Relaxed structures: Ge9Si7

One point defect at a time was put into Ge9Si7: Ge vacancy (site 1 of 9); Ge vacancy (site 5 of 9); Ge vacancy (site 6 of 9). The perfect cell has 48 atoms. Its lattice was held, and the atoms relaxed.

Ge9Si7 (R3m), relaxed in r2SCAN:
{"group": "R3m", "cell": {"a": 3.935, "c": 77.077}, "sites": [["Ge", "3a", 0, 0, 0.0948], ["Ge", "3a", 0, 0, 0.1267], ["Ge", "3a", 0, 0, 0.3426], ["Ge", "3a", 0, 0, 0.3744], ["Ge", "3a", 0, 0, 0.593], ["Ge", "3a", 0, 0, 0.7187], ["Ge", "3a", 0, 0, 0.7505], ["Ge", "3a", 0, 0, 0.8752], ["Ge", "3a", 0, 0, 0.9678], ["Si", "3a", 0, 0, 0.2189], ["Si", "3a", 0, 0, 0.2493], ["Si", "3a", 0, 0, 0.4703], ["Si", "3a", 0, 0, 0.5009], ["Si", "3a", 0, 0, 0.6241], ["Si", "3a", 0, 0, 0.8439], ["Si", "3a", 0, 0, 0.999]]}

Ge9Si7 (R3m), relaxed in PBEsol:
{"group": "R3m", "cell": {"a": 3.932, "c": 76.996}, "sites": [["Ge", "3a", 0, 0, 0.0323], ["Ge", "3a", 0, 0, 0.1248], ["Ge", "3a", 0, 0, 0.2495], ["Ge", "3a", 0, 0, 0.2813], ["Ge", "3a", 0, 0, 0.4071], ["Ge", "3a", 0, 0, 0.6256], ["Ge", "3a", 0, 0, 0.6575], ["Ge", "3a", 0, 0, 0.8732], ["Ge", "3a", 0, 0, 0.9051], ["Si", "3a", 0, 0, 0.0011], ["Si", "3a", 0, 0, 0.1561], ["Si", "3a", 0, 0, 0.3759], ["Si", "3a", 0, 0, 0.4991], ["Si", "3a", 0, 0, 0.5296], ["Si", "3a", 0, 0, 0.7507], ["Si", "3a", 0, 0, 0.7812]]}

Ge9Si7 (R3m), relaxed in r2SCAN+rVV10:
{"group": "R3m", "cell": {"a": 3.925, "c": 76.874}, "sites": [["Ge", "3a", 0, 0, 0.0948], ["Ge", "3a", 0, 0, 0.1266], ["Ge", "3a", 0, 0, 0.3426], ["Ge", "3a", 0, 0, 0.3744], ["Ge", "3a", 0, 0, 0.593], ["Ge", "3a", 0, 0, 0.7187], ["Ge", "3a", 0, 0, 0.7505], ["Ge", "3a", 0, 0, 0.8752], ["Ge", "3a", 0, 0, 0.9678], ["Si", "3a", 0, 0, 0.2189], ["Si", "3a", 0, 0, 0.2493], ["Si", "3a", 0, 0, 0.4702], ["Si", "3a", 0, 0, 0.5008], ["Si", "3a", 0, 0, 0.6242], ["Si", "3a", 0, 0, 0.8439], ["Si", "3a", 0, 0, 0.999]]}

A neutral Ge vacancy (site 1 of 9) in Ge9Si7 (R3m), 48-atom cell, relaxed in r2SCAN:
47
Lattice="-5.9025 -3.4078 0 -5.9025 3.4078 0 1.9675 -1.1359 -25.6923" pbc="T T T"
Si -9.829 -1.133 -25.615
Si -5.901 -1.144 -25.615
Si -1.971 -1.134 -25.612
Ge -3.934 -2.273 -24.835
Ge -5.899 1.134 -24.831
Ge -1.966 1.135 -24.835
Ge -7.87 -2.268 -22.371
Ge -3.938 -2.274 -22.371
Ge -0.005 -0.374 -21.809
Ge -7.549 0.191 -21.809
Ge -4.259 0.187 -21.815
Ge -7.847 0.015 -19.318
Ge -3.96 0.015 -19.321
Ge -0.002 -0.028 -19.318
Ge -9.834 -1.133 -18.411
Ge -5.903 -1.14 -18.411
Ge -1.974 -1.132 -18.409
Ge -9.83 -1.131 -15.937
Ge -5.903 -1.145 -15.937
Ge -1.977 -1.13 -15.936
Si -3.936 -2.272 -15.115
Si -5.903 1.136 -15.137
Si -1.968 1.137 -15.115
Si -5.902 1.136 -12.759
Si -3.936 -2.272 -12.746
Si -1.968 1.137 -12.746
Si -7.869 0.002 -11.985
Si -3.936 0 -11.986
Si -0.001 -0.002 -11.985
Ge -7.869 0.001 -9.562
Ge -3.935 0 -9.562
Ge -0.001 -0.002 -9.562
Si -9.837 -1.136 -8.752
Si -5.902 -1.137 -8.752
Si -1.968 -1.136 -8.744
Si -5.902 -1.137 -6.39
Si -1.967 -1.136 -6.38
Si -3.934 2.272 -6.39
Ge -7.869 -2.268 -5.576
Ge -3.938 -2.275 -5.576
Ge -5.898 1.133 -5.576
Si -7.869 -2.266 -3.155
Si -3.939 -2.276 -3.155
Si -5.896 1.132 -3.156
Ge -7.869 0.016 -2.353
Ge -3.919 -0.009 -2.351
Ge -0.013 -0.009 -2.353

A neutral Ge vacancy (site 1 of 9) in Ge9Si7 (R3m), 48-atom cell, relaxed in PBEsol:
47
Lattice="-5.8978 -3.4051 0 -5.8978 3.4051 0 1.9659 -1.135 -25.6652" pbc="T T T"
Si -5.894 -1.131 -25.563
Si -1.956 -1.141 -25.56
Si -3.934 2.265 -25.563
Ge -3.929 -2.272 -24.799
Ge -1.963 1.133 -24.799
Ge -5.892 1.132 -24.691
Ge -3.934 -2.268 -22.333
Ge -1.969 1.136 -22.333
Ge -0.002 -0.432 -21.83
Ge -7.491 0.218 -21.83
Ge -4.318 0.223 -21.839
Ge -7.842 0.016 -19.334
Ge -3.96 0.017 -19.339
Ge -0.003 -0.026 -19.334
Ge -9.829 -1.131 -18.413
Ge -5.901 -1.138 -18.413
Ge -1.975 -1.13 -18.413
Ge -9.821 -1.128 -15.934
Ge -5.9 -1.146 -15.934
Ge -1.979 -1.127 -15.933
Si -3.934 -2.269 -15.106
Si -5.899 1.136 -15.135
Si -1.968 1.137 -15.106
Si -5.898 1.135 -12.755
Si -7.864 -2.269 -12.737
Si -3.933 -2.27 -12.737
Si -7.862 0.002 -11.979
Si -3.933 0.001 -11.98
Si -0.001 -0.003 -11.979
Ge -7.862 0.002 -9.552
Ge -3.932 0 -9.552
Ge -0.001 -0.003 -9.552
Si -9.828 -1.135 -8.74
Si -5.897 -1.136 -8.74
Si -1.966 -1.135 -8.729
Si -5.896 -1.137 -6.378
Si -1.965 -1.136 -6.363
Si -3.929 2.269 -6.378
Ge -7.862 -2.265 -5.559
Ge -3.935 -2.274 -5.559
Ge -5.89 1.131 -5.56
Si -7.861 -2.262 -3.135
Si -3.938 -2.277 -3.135
Si -5.886 1.128 -3.136
Ge -7.861 0.02 -2.329
Ge -3.909 -0.013 -2.327
Ge -0.016 -0.013 -2.329

A neutral Ge vacancy (site 1 of 9) in Ge9Si7 (R3m), 48-atom cell, relaxed in r2SCAN+rVV10:
47
Lattice="-5.8874 -3.3991 0 -5.8874 3.3991 0 1.9625 -1.133 -25.6248" pbc="T T T"
Si -9.809 -1.133 -25.535
Si -5.886 -1.136 -25.535
Si -1.961 -1.134 -25.533
Ge -3.923 -2.267 -24.766
Ge -1.961 1.132 -24.766
Ge -5.885 1.132 -24.717
Ge -7.851 -2.265 -22.31
Ge -3.927 -2.266 -22.31
Ge -0.002 -0.388 -21.766
Ge -7.515 0.196 -21.766
Ge -4.264 0.196 -21.77
Ge -7.826 0.016 -19.28
Ge -3.953 0.016 -19.282
Ge -0.002 -0.029 -19.28
Ge -9.808 -1.128 -18.374
Ge -5.889 -1.139 -18.374
Ge -1.971 -1.128 -18.373
Ge -9.804 -1.127 -15.907
Ge -5.889 -1.143 -15.907
Ge -1.974 -1.127 -15.906
Si -3.926 -2.266 -15.083
Si -5.888 1.133 -15.109
Si -1.964 1.134 -15.083
Si -3.926 -2.266 -12.717
Si -5.887 1.133 -12.733
Si -1.963 1.134 -12.717
Si -7.848 0.002 -11.957
Si -3.926 0.001 -11.958
Si -0.001 -0.002 -11.957
Ge -7.848 0.002 -9.537
Ge -3.925 0 -9.537
Ge -0.001 -0.002 -9.537
Si -9.811 -1.133 -8.727
Si -5.887 -1.134 -8.727
Si -1.963 -1.133 -8.719
Si -5.886 -1.134 -6.369
Si -1.962 -1.133 -6.357
Si -3.923 2.266 -6.369
Ge -7.849 -2.262 -5.554
Ge -3.928 -2.269 -5.554
Ge -5.882 1.13 -5.554
Si -7.848 -2.259 -3.138
Si -3.93 -2.271 -3.138
Si -5.879 1.128 -3.138
Ge -7.848 0.018 -2.335
Ge -3.907 -0.01 -2.335
Ge -0.014 -0.01 -2.335

A neutral Ge vacancy (site 5 of 9) in Ge9Si7 (R3m), 48-atom cell, relaxed in r2SCAN:
47
Lattice="-5.9025 -3.4078 0 -5.9025 3.4078 0 1.9675 -1.1359 -25.6923" pbc="T T T"
Ge -3.934 -2.263 -24.919
Ge -5.91 1.13 -24.919
Ge -1.957 1.13 -24.92
Ge -3.934 -2.268 -22.444
Ge -5.906 1.133 -22.444
Ge -1.96 1.131 -22.444
Ge -7.893 -0.015 -21.54
Ge -3.933 0.028 -21.54
Ge 0.027 -0.016 -21.534
Ge -8.187 -0.187 -19.048
Ge 0.325 -0.188 -19.039
Ge -3.931 0.368 -19.048
Ge -5.9 -1.136 -18.48
Ge -1.966 -1.138 -18.48
Ge -5.905 -1.134 -16.019
Ge -1.97 -1.135 -16.019
Ge -3.94 2.275 -16.037
Si -3.938 -2.264 -15.238
Si -5.911 1.134 -15.238
Si -1.966 1.135 -15.241
Si -3.937 -2.288 -12.86
Si -5.889 1.145 -12.86
Si -1.985 1.146 -12.862
Si -7.865 0.004 -12.102
Si -3.937 -0.006 -12.102
Si -0.008 0.005 -12.102
Ge -7.867 0.003 -9.675
Ge -3.936 -0.004 -9.675
Ge -0.006 0.003 -9.675
Si -5.904 -1.135 -8.86
Si -1.969 -1.136 -8.86
Si -3.935 2.272 -8.871
Si -5.903 -1.135 -6.499
Si -1.968 -1.136 -6.499
Si -3.935 2.272 -6.506
Ge -3.936 -2.273 -5.688
Ge -5.902 1.138 -5.688
Ge -1.967 1.136 -5.688
Si -3.936 -2.274 -3.271
Si -5.902 1.138 -3.271
Si -1.966 1.135 -3.27
Ge -7.869 0 -2.464
Ge -3.935 -0.001 -2.464
Ge 0 0 -2.449
Si -7.868 0 -0.046
Si -3.934 -0.001 -0.046
Si 0.001 -0.001 -0.022

A neutral Ge vacancy (site 5 of 9) in Ge9Si7 (R3m), 48-atom cell, relaxed in PBEsol:
47
Lattice="-5.8978 -3.4051 0 -5.8978 3.4051 0 1.9659 -1.135 -25.6652" pbc="T T T"
Ge -3.93 -2.259 -24.875
Ge -5.906 1.128 -24.875
Ge -1.952 1.127 -24.876
Ge -3.929 -2.268 -22.395
Ge -5.898 1.131 -22.395
Ge -1.957 1.13 -22.395
Ge -7.884 -0.016 -21.476
Ge -3.928 0.026 -21.476
Ge 0.029 -0.017 -21.471
Ge -8.233 -0.217 -18.979
Ge 0.383 -0.221 -18.969
Ge -3.929 0.429 -18.979
Ge -5.895 -1.137 -18.474
Ge -1.963 -1.137 -18.474
Ge -3.938 2.274 -16.128
Ge -5.901 -1.133 -16.008
Ge -1.97 -1.133 -16.008
Si -3.936 -2.276 -15.244
Si -5.895 1.141 -15.244
Si -1.978 1.142 -15.248
Si -3.935 -2.29 -12.867
Si -5.882 1.148 -12.867
Si -1.989 1.148 -12.869
Si -7.858 0.007 -12.11
Si -3.935 -0.009 -12.11
Si -0.013 0.007 -12.11
Ge -7.86 0.005 -9.681
Ge -3.934 -0.005 -9.681
Ge -0.008 0.005 -9.68
Si -5.9 -1.133 -8.86
Si -1.969 -1.134 -8.86
Si -3.933 2.271 -8.877
Si -5.898 -1.133 -6.499
Si -1.968 -1.135 -6.499
Si -3.932 2.27 -6.51
Ge -3.934 -2.272 -5.686
Ge -5.897 1.138 -5.686
Ge -1.966 1.135 -5.686
Si -3.934 -2.273 -3.266
Si -5.896 1.138 -3.266
Si -1.964 1.134 -3.265
Ge -7.862 0 -2.456
Ge -3.931 -0.001 -2.456
Ge 0 0 -2.437
Si -7.861 -0.001 -0.036
Si -3.93 -0.002 -0.036
Si -5.896 3.404 -0.006

A neutral Ge vacancy (site 5 of 9) in Ge9Si7 (R3m), 48-atom cell, relaxed in r2SCAN+rVV10:
47
Lattice="-5.8874 -3.3991 0 -5.8874 3.3991 0 1.9625 -1.133 -25.6248" pbc="T T T"
Ge -3.924 -2.256 -24.843
Ge -5.896 1.127 -24.843
Ge -1.951 1.127 -24.844
Ge -3.924 -2.26 -22.374
Ge -5.892 1.129 -22.374
Ge -1.954 1.128 -22.375
Ge -7.875 -0.016 -21.471
Ge -3.923 0.029 -21.471
Ge 0.028 -0.016 -21.467
Ge -8.181 -0.193 -18.984
Ge 0.338 -0.195 -18.978
Ge -3.923 0.383 -18.984
Ge -5.886 -1.134 -18.437
Ge -1.961 -1.134 -18.437
Ge -5.889 -1.132 -15.983
Ge -1.964 -1.132 -15.983
Ge -3.928 2.268 -16.044
Si -3.927 -2.265 -15.213
Si -5.889 1.134 -15.213
Si -1.965 1.135 -15.215
Si -3.926 -2.284 -12.838
Si -5.872 1.143 -12.838
Si -1.981 1.144 -12.838
Si -7.844 0.005 -12.079
Si -3.926 -0.008 -12.079
Si -0.009 0.005 -12.078
Ge -7.846 0.003 -9.656
Ge -3.926 -0.005 -9.656
Ge -0.006 0.003 -9.655
Si -3.925 2.266 -8.853
Si -5.888 -1.132 -8.84
Si -1.964 -1.133 -8.84
Si -5.888 -1.132 -6.481
Si -1.964 -1.133 -6.481
Si -3.924 2.266 -6.49
Ge -3.926 -2.268 -5.671
Ge -5.887 1.135 -5.671
Ge -1.962 1.133 -5.671
Si -3.927 -2.268 -3.258
Si -5.887 1.136 -3.258
Si -1.961 1.132 -3.258
Ge -7.849 0 -2.451
Ge -3.925 -0.001 -2.451
Ge 0 0 -2.435
Si -7.849 0 -0.039
Si -3.924 -0.001 -0.039
Si 0.001 0 -0.012

A neutral Ge vacancy (site 6 of 9) in Ge9Si7 (R3m), 48-atom cell, relaxed in r2SCAN:
47
Lattice="-5.9025 -3.4078 0 -5.9025 3.4078 0 1.9675 -1.1359 -25.6923" pbc="T T T"
Ge -3.934 -2.262 -24.971
Ge -5.91 1.13 -24.971
Ge -1.957 1.13 -24.972
Ge -3.934 -2.267 -22.496
Ge -5.906 1.132 -22.496
Ge -1.96 1.132 -22.496
Ge -7.893 -0.015 -21.591
Ge -3.933 0.028 -21.591
Ge 0.027 -0.016 -21.588
Ge -8.188 -0.185 -19.099
Ge 0.326 -0.188 -19.093
Ge -3.934 0.368 -19.099
Ge -5.901 -1.137 -18.532
Ge -1.966 -1.137 -18.532
Ge -5.904 -1.135 -16.071
Ge -1.969 -1.135 -16.071
Ge -3.938 2.274 -16.09
Si -3.937 -2.265 -15.291
Si -5.91 1.134 -15.291
Si -1.965 1.135 -15.293
Si -3.937 -2.288 -12.913
Si -5.889 1.145 -12.913
Si -1.984 1.146 -12.914
Si -7.865 0.004 -12.154
Si -3.936 -0.006 -12.154
Si -0.008 0.004 -12.154
Ge -7.867 0.003 -9.728
Ge -3.936 -0.004 -9.728
Ge -0.005 0.003 -9.727
Si -5.904 -1.135 -8.912
Si -1.969 -1.136 -8.912
Si -3.935 2.272 -8.924
Si -5.903 -1.135 -6.551
Si -1.968 -1.136 -6.551
Si -3.935 2.272 -6.559
Ge -3.936 -2.273 -5.74
Ge -5.902 1.138 -5.74
Ge -1.967 1.136 -5.741
Si -3.937 -2.274 -3.323
Si -5.902 1.138 -3.323
Si -1.966 1.135 -3.323
Ge -7.869 0 -2.516
Ge -3.935 -0.001 -2.516
Ge 0 0 -2.502
Si -7.869 0 -0.099
Si -3.934 -0.001 -0.099
Si 0.001 0 -0.075

A neutral Ge vacancy (site 6 of 9) in Ge9Si7 (R3m), 48-atom cell, relaxed in PBEsol:
47
Lattice="-5.8978 -3.4051 0 -5.8978 3.4051 0 1.9659 -1.135 -25.6652" pbc="T T T"
Ge -3.93 -2.259 -24.928
Ge -5.906 1.128 -24.928
Ge -1.952 1.127 -24.928
Ge -3.929 -2.267 -22.447
Ge -5.899 1.131 -22.447
Ge -1.957 1.13 -22.447
Ge -7.885 -0.016 -21.528
Ge -3.928 0.026 -21.528
Ge 0.029 -0.017 -21.524
Ge -8.234 -0.217 -19.031
Ge 0.382 -0.221 -19.022
Ge -3.929 0.429 -19.031
Ge -5.895 -1.136 -18.526
Ge -1.963 -1.137 -18.526
Ge -3.938 2.273 -16.181
Ge -5.901 -1.133 -16.061
Ge -1.969 -1.133 -16.061
Si -3.936 -2.276 -15.297
Si -5.895 1.141 -15.297
Si -1.978 1.142 -15.3
Si -3.935 -2.29 -12.92
Si -5.882 1.148 -12.92
Si -1.989 1.148 -12.921
Si -7.857 0.007 -12.163
Si -3.935 -0.009 -12.163
Si -0.012 0.007 -12.162
Ge -7.86 0.005 -9.733
Ge -3.934 -0.006 -9.733
Ge -0.008 0.005 -9.732
Si -5.9 -1.133 -8.913
Si -1.968 -1.134 -8.913
Si -3.933 2.271 -8.929
Si -5.898 -1.134 -6.551
Si -1.967 -1.135 -6.551
Si -3.931 2.27 -6.562
Ge -3.934 -2.272 -5.738
Ge -5.897 1.138 -5.738
Ge -1.966 1.135 -5.739
Si -3.934 -2.272 -3.318
Si -5.897 1.138 -3.318
Si -1.964 1.134 -3.317
Ge -7.863 0 -2.509
Ge -3.932 -0.001 -2.509
Ge 0 0 -2.49
Si -7.861 -0.001 -0.089
Si -3.93 -0.002 -0.089
Si 0.002 -0.001 -0.058

A neutral Ge vacancy (site 6 of 9) in Ge9Si7 (R3m), 48-atom cell, relaxed in r2SCAN+rVV10:
47
Lattice="-5.8874 -3.3991 0 -5.8874 3.3991 0 1.9625 -1.133 -25.6248" pbc="T T T"
Ge -3.924 -2.256 -24.895
Ge -5.896 1.127 -24.895
Ge -1.951 1.127 -24.896
Ge -3.924 -2.26 -22.427
Ge -5.892 1.129 -22.427
Ge -1.954 1.128 -22.427
Ge -7.874 -0.016 -21.523
Ge -3.923 0.029 -21.523
Ge 0.028 -0.016 -21.52
Ge -8.181 -0.193 -19.036
Ge 0.338 -0.195 -19.031
Ge -3.924 0.383 -19.036
Ge -5.886 -1.134 -18.489
Ge -1.961 -1.134 -18.489
Ge -3.928 2.268 -16.096
Ge -5.889 -1.132 -16.035
Ge -1.964 -1.132 -16.035
Si -3.927 -2.265 -15.265
Si -5.889 1.134 -15.265
Si -1.965 1.135 -15.267
Si -3.926 -2.284 -12.89
Si -5.872 1.143 -12.89
Si -1.981 1.144 -12.89
Si -7.844 0.005 -12.131
Si -3.926 -0.008 -12.131
Si -0.009 0.005 -12.13
Ge -7.846 0.003 -9.708
Ge -3.926 -0.005 -9.708
Ge -0.006 0.003 -9.707
Si -5.888 -1.132 -8.892
Si -1.964 -1.133 -8.892
Si -3.925 2.266 -8.905
Si -5.888 -1.132 -6.533
Si -1.964 -1.133 -6.533
Si -3.924 2.266 -6.542
Ge -3.926 -2.268 -5.723
Ge -5.887 1.135 -5.723
Ge -1.962 1.133 -5.723
Si -3.927 -2.268 -3.31
Si -5.887 1.136 -3.31
Si -1.961 1.132 -3.31
Ge -7.849 0 -2.504
Ge -3.925 -0.001 -2.504
Ge 0 0 -2.487
Si -7.849 0 -0.091
Si -3.924 -0.001 -0.091
Si 0.001 0 -0.064
